Relaxed structures: TaS2

A second layer was laid on a sheet of TaS2, in different stackings. The atoms and the in-plane lattice relaxed, and the threefold axis kept the layers from sliding.

A sheet of TaS2, relaxed in r2SCAN+D3(BJ) (VASP):
3
Lattice="-1.6873 2.9225 0 -1.6873 -2.9225 0 0 0 16.088" pbc="T T F"
S -1.687 0.974 6.529
Ta 0 0 8.044
S -1.687 -0.974 9.558

A sheet of TaS2, relaxed in rev-vdW-DF2 (VASP):
3
Lattice="-1.6779 2.9062 0 -1.6779 -2.9062 0 0 0 16.088" pbc="T T F"
S -1.678 0.969 6.505
Ta 0 0 8.044
S -1.678 -0.969 9.582

A sheet of TaS2, two layers, parallel, S over S, relaxed in r2SCAN+D3(BJ) (VASP):
6
Lattice="-1.6849 2.9183 0 -1.6849 -2.9183 0 0 0 22.8326" pbc="T T F"
S -1.685 -0.973 6.651
Ta -1.685 0.973 8.17
S 0 0 9.683
S 0 0 13.149
Ta -1.685 -0.973 14.663
S -1.685 0.973 16.181

A sheet of TaS2, two layers, parallel, S over S, relaxed in rev-vdW-DF2 (VASP):
6
Lattice="-1.6762 2.9033 0 -1.6762 -2.9033 0 0 0 22.8326" pbc="T T F"
S -1.676 -0.968 6.633
Ta -1.676 0.968 8.177
S 0 0 9.716
S 0 0 13.117
Ta -1.676 -0.968 14.656
S -1.676 0.968 16.199

A sheet of TaS2, two layers, parallel, S over S, relaxed in LDA (GPAW):
6
Lattice="-1.6481 2.8546 0 -1.6481 -2.8546 0 0 0 22.8326" pbc="T T F"
S -1.648 -0.952 6.707
Ta -1.648 0.952 8.239
S 0 0 9.766
S 0 0 13.067
Ta -1.648 -0.952 14.594
S -1.648 0.952 16.126

A sheet of TaS2, two layers, parallel, S over a deeper S, relaxed in r2SCAN+D3(BJ) (VASP):
6
Lattice="-1.6844 2.9174 0 -1.6844 -2.9174 0 0 0 22.1326" pbc="T T F"
S -1.684 -0.972 6.574
Ta -1.684 0.972 8.094
S 0 0 9.608
S -1.684 -0.972 12.525
Ta -1.684 0.972 14.039
S 0 0 15.559

A sheet of TaS2, two layers, parallel, S over a deeper S, relaxed in rev-vdW-DF2 (VASP):
6
Lattice="-1.6763 2.9034 0 -1.6763 -2.9034 0 0 0 22.1326" pbc="T T F"
S -1.676 -0.968 6.57
Ta -1.676 0.968 8.114
S 0 0 9.653
S -1.676 -0.968 12.479
Ta -1.676 0.968 14.019
S 0 0 15.563

A sheet of TaS2, two layers, parallel, S over a deeper S, relaxed in LDA (GPAW):
6
Lattice="-1.6475 2.8536 0 -1.6475 -2.8536 0 0 0 22.1326" pbc="T T F"
S -1.648 -0.951 6.675
Ta -1.648 0.951 8.209
S 0 0 9.738
S -1.648 -0.951 12.395
Ta -1.648 0.951 13.924
S 0 0 15.458

A sheet of TaS2, two layers, turned 180°, S over S, relaxed in r2SCAN+D3(BJ) (VASP):
6
Lattice="-1.6846 2.9178 0 -1.6846 -2.9178 0 0 0 22.8326" pbc="T T F"
S -1.685 -0.973 6.655
Ta -1.685 0.973 8.174
S 0 0 9.687
S 0 0 13.145
Ta -1.685 0.973 14.659
S -1.685 -0.973 16.178

A sheet of TaS2, two layers, turned 180°, S over S, relaxed in rev-vdW-DF2 (VASP):
6
Lattice="-1.6762 2.9032 0 -1.6762 -2.9032 0 0 0 22.8326" pbc="T T F"
S -1.676 -0.968 6.633
Ta -1.676 0.968 8.177
S 0 0 9.715
S 0 0 13.117
Ta -1.676 0.968 14.656
S -1.676 -0.968 16.2

A sheet of TaS2, two layers, turned 180°, S over S, relaxed in LDA (GPAW):
6
Lattice="-1.6482 2.8547 0 -1.6482 -2.8547 0 0 0 22.8326" pbc="T T F"
S -1.648 -0.952 6.705
Ta -1.648 0.952 8.237
S 0 0 9.763
S 0 0 13.069
Ta -1.648 0.952 14.596
S -1.648 -0.952 16.128

A sheet of TaS2, two layers, turned 180°, S over Ta, relaxed in r2SCAN+D3(BJ) (VASP):
6
Lattice="-1.6846 2.9179 0 -1.6846 -2.9179 0 0 0 22.1326" pbc="T T F"
S -1.685 -0.973 6.534
Ta -1.685 0.973 8.053
S 0 0 9.568
S -1.685 0.973 12.566
Ta -1.685 -0.973 14.08
S 0 0 15.598

A sheet of TaS2, two layers, turned 180°, S over Ta, relaxed in rev-vdW-DF2 (VASP):
6
Lattice="-1.6763 2.9034 0 -1.6763 -2.9034 0 0 0 22.1326" pbc="T T F"
S -1.676 -0.968 6.523
Ta -1.676 0.968 8.066
S 0 0 9.607
S -1.676 0.968 12.527
Ta -1.676 -0.968 14.066
S 0 0 15.609

A sheet of TaS2, two layers, turned 180°, S over Ta, relaxed in LDA (GPAW):
6
Lattice="-1.6476 2.8537 0 -1.6476 -2.8537 0 0 0 22.1326" pbc="T T F"
S -1.648 -0.951 6.613
Ta -1.648 0.951 8.145
S 0 0 9.676
S -1.648 0.951 12.458
Ta -1.648 -0.951 13.987
S 0 0 15.519
